Relaxed structures: AlNbO4

In AlNbO4, every Al atom was replaced by In or La. Each began in the structure of AlNbO4, and the atoms and the lattice relaxed within its symmetry.

InNbO4 (P21/c), relaxed in r2SCAN:
{"group": "P2_1/c", "cell": {"a": 5.76, "b": 4.835, "c": 5.727, "beta": 111.99}, "sites": [["In", "2a", 0, 0, 0], ["Nb", "2d", 0.5, 0, 0.5], ["O", "4e", 0.1714, 0.1786, 0.373], ["O", "4e", 0.3695, 0.7124, 0.6779]]}

InNbO4 (P21/c), relaxed in PBEsol:
{"group": "P2_1/c", "cell": {"a": 5.753, "b": 4.837, "c": 5.716, "beta": 112.04}, "sites": [["In", "2a", 0, 0, 0], ["Nb", "2d", 0.5, 0, 0.5], ["O", "4e", 0.1713, 0.1783, 0.3742], ["O", "4e", 0.3709, 0.7124, 0.679]]}

LaNbO4 (P21/c), unstable to distortion according to a learned potential, relaxed in r2SCAN:
{"group": "P2_1/c", "cell": {"a": 5.784, "b": 5.248, "c": 5.752, "beta": 104.59}, "sites": [["La", "2a", 0, 0, 0], ["Nb", "2d", 0.5, 0, 0.5], ["O", "4e", 0.1804, 0.136, 0.3985], ["O", "4e", 0.3889, 0.7444, 0.7207]]}

LaNbO4 (P21/c), unstable to distortion according to a learned potential, relaxed in PBEsol:
{"group": "P2_1/c", "cell": {"a": 5.811, "b": 5.193, "c": 5.771, "beta": 105.96}, "sites": [["La", "2a", 0, 0, 0], ["Nb", "2d", 0.5, 0, 0.5], ["O", "4e", 0.1777, 0.1339, 0.3981], ["O", "4e", 0.3927, 0.7306, 0.7086]]}
